Orthorhombic La2Cu3Pd3Ni4 from first principles

La2Cu3Pd3Ni4 was derived from LaIr3Ni2 (P6/mmm) by replacing Ir by Pd, then replacing 50% of the Pd by Cu in an ordered pattern.

VASP relaxed the cell in r2SCAN, with PBE PAW potentials (Ni, Cu, Pd, La), a 500 eV cutoff, Gaussian smearing of 0.1 eV. That geometry also served for the hybrid HSE06 (VASP). A copy was also relaxed with PBEsol (VASP).

Computing times, on virtual CPUs of a shared AMD EPYC server
Method | k-points | One run
r2SCAN (VASP) | 7×7×4 | not given
r2SCAN (GPAW) | 7×7×4 | 66 min on 8 CPUs
PBEsol (VASP) | 7×7×4 | not given
SCAN+rVV10 (VASP) | 7×7×4 | not given
HSE06 (VASP) | 6×6×4 | not given
One run is the wall time to compute the 12-atom cell from scratch, at fixed geometry with those k-points, plus any analysis of its bands, orbitals and charges, which differs between methods. HSE06 (VASP) takes its exact exchange from every second k-point along each axis.

The properties listed below are for a state with no moment on Ni. HSE06 tends to make a metal's bands too wide and its moments too large, so a GGA is often nearer to measurement. The density of states is a broadened average over interpolated bands, and can be 20% or more from the value at the Fermi level itself.

The crystal is orthorhombic (Cmmm). Its primitive cell in extended XYZ format, in Å:
12
Lattice="5.1252 -0.0339 0 -2.5919 4.4894 0 0 0 8.2473" pbc="T T T"
Ni 0.03 3.01 0.04
Ni 0.03 3.01 4.084
Ni 2.504 1.445 0.04
Ni 2.504 1.445 4.084
La 0 0 8.232
La 0 0 4.139
Cu 2.563 -0.017 2.062
Cu 1.267 2.228 2.062
Cu -1.296 2.245 6.186
Pd 2.563 -0.017 6.186
Pd 1.267 2.228 6.186
Pd -1.296 2.245 2.062

Formation energy (eV/atom): r2SCAN gives −0.353, PBEsol gives −0.352
Volume per atom (Å³): r2SCAN gives 15.75, PBEsol gives 15.38
Density of states within 0.4 eV of E_F (states/eV per atom): r2SCAN gives 0.70, HSE06 gives 0.35, PBEsol gives 0.77

It has no band gap in r2SCAN. It has none in HSE06 either.

At 0 K, the machine-learned potential MACE-MPA-0 finds a vibration that is very soft or unstable. Its r2SCAN energy of mixing from LaPd3Ni2 and LaCu3Ni2 in the P6/mmm structure is −26 meV/atom.